Relaxed structures: SrTaNO2

Biaxial strain was applied to SrTaNO2 in the (100) plane. Positive strain is tensile. Indices refer to the conventional cell of the ordered crystal (I4/mcm). The atoms and the rest of the lattice relaxed, so that the only stress is the imposed one.

SrTaNO2 (I4/mcm), unstable to distortion according to a learned potential, relaxed in r2SCAN (our DFT code):
{"group": "I4/mcm", "cell": {"a": 5.622, "c": 8.191}, "sites": [["N", "4a", 0, 0, 0.25], ["O", "8h", 0.2027, 0.2973, 0], ["Sr", "4b", 0, 0.5, 0.25], ["Ta", "4c", 0, 0, 0]]}

SrTaNO2 (I4/mcm), +1.5% biaxial strain in the (100) plane, relaxed in PBEsol (VASP):
{"group": "Ibam", "cell": {"a": 5.54, "b": 5.679, "c": 8.324}, "sites": [["N", "4a", 0, 0, 0.25], ["O", "8j", 0.1987, 0.2999, 0.5], ["Sr", "4b", 0, 0.5, 0.25], ["Ta", "4c", 0, 0, 0]]}

SrTaNO2 (I4/mcm), +1.5% biaxial strain in the (100) plane, relaxed in r2SCAN (our DFT code):
{"group": "Ibam", "cell": {"a": 5.569, "b": 5.707, "c": 8.314}, "sites": [["N", "4a", 0, 0, 0.25], ["O", "8j", 0.2028, 0.2961, 0.5], ["Sr", "4b", 0, 0.5, 0.25], ["Ta", "4c", 0, 0, 0]]}

SrTaNO2 (I4/mcm), +3% biaxial strain in the (100) plane, relaxed in PBEsol (VASP):
{"group": "Ibam", "cell": {"a": 5.489, "b": 5.763, "c": 8.447}, "sites": [["N", "4a", 0, 0, 0.25], ["O", "8j", 0.1992, 0.2983, 0.5], ["Sr", "4b", 0, 0.5, 0.25], ["Ta", "4c", 0, 0, 0]]}

SrTaNO2 (I4/mcm), +3% biaxial strain in the (100) plane, relaxed in r2SCAN (our DFT code):
{"group": "Ibam", "cell": {"a": 5.519, "b": 5.791, "c": 8.437}, "sites": [["N", "4a", 0, 0, 0.25], ["O", "8j", 0.2034, 0.2946, 0.5], ["Sr", "4b", 0, 0.5, 0.25], ["Ta", "4c", 0, 0, 0]]}

SrTaNO2 (I4/mcm), +4.5% biaxial strain in the (100) plane, relaxed in PBEsol (VASP):
{"group": "Ibam", "cell": {"a": 5.441, "b": 5.846, "c": 8.57}, "sites": [["N", "4a", 0, 0, 0.25], ["O", "8j", 0.2002, 0.2964, 0.5], ["Sr", "4b", 0, 0.5, 0.25], ["Ta", "4c", 0, 0, 0]]}

SrTaNO2 (I4/mcm), +4.5% biaxial strain in the (100) plane, relaxed in r2SCAN (our DFT code):
{"group": "Ibam", "cell": {"a": 5.472, "b": 5.875, "c": 8.56}, "sites": [["N", "4a", 0, 0, 0.25], ["O", "8j", 0.2046, 0.2929, 0], ["Sr", "4b", 0, 0.5, 0.25], ["Ta", "4c", 0, 0, 0]]}

SrTaNO2 (I4/mcm), +4.5% biaxial strain in the (100) plane, other dimensions held, relaxed in PBEsol (VASP):
{"group": "Ibam", "cell": {"a": 5.595, "b": 5.846, "c": 8.57}, "sites": [["N", "4a", 0, 0, 0.25], ["O", "8j", 0.2082, 0.2905, 0.5], ["Sr", "4b", 0, 0.5, 0.25], ["Ta", "4c", 0, 0, 0]]}

SrTaNO2 (I4/mcm), +4.5% biaxial strain in the (100) plane, other dimensions held, relaxed in r2SCAN (our DFT code):
{"group": "Ibam", "cell": {"a": 5.622, "b": 5.875, "c": 8.56}, "sites": [["N", "4a", 0, 0, 0.25], ["O", "8j", 0.2123, 0.2868, 0.5], ["Sr", "4b", 0, 0.5, 0.25], ["Ta", "4c", 0, 0, 0]]}
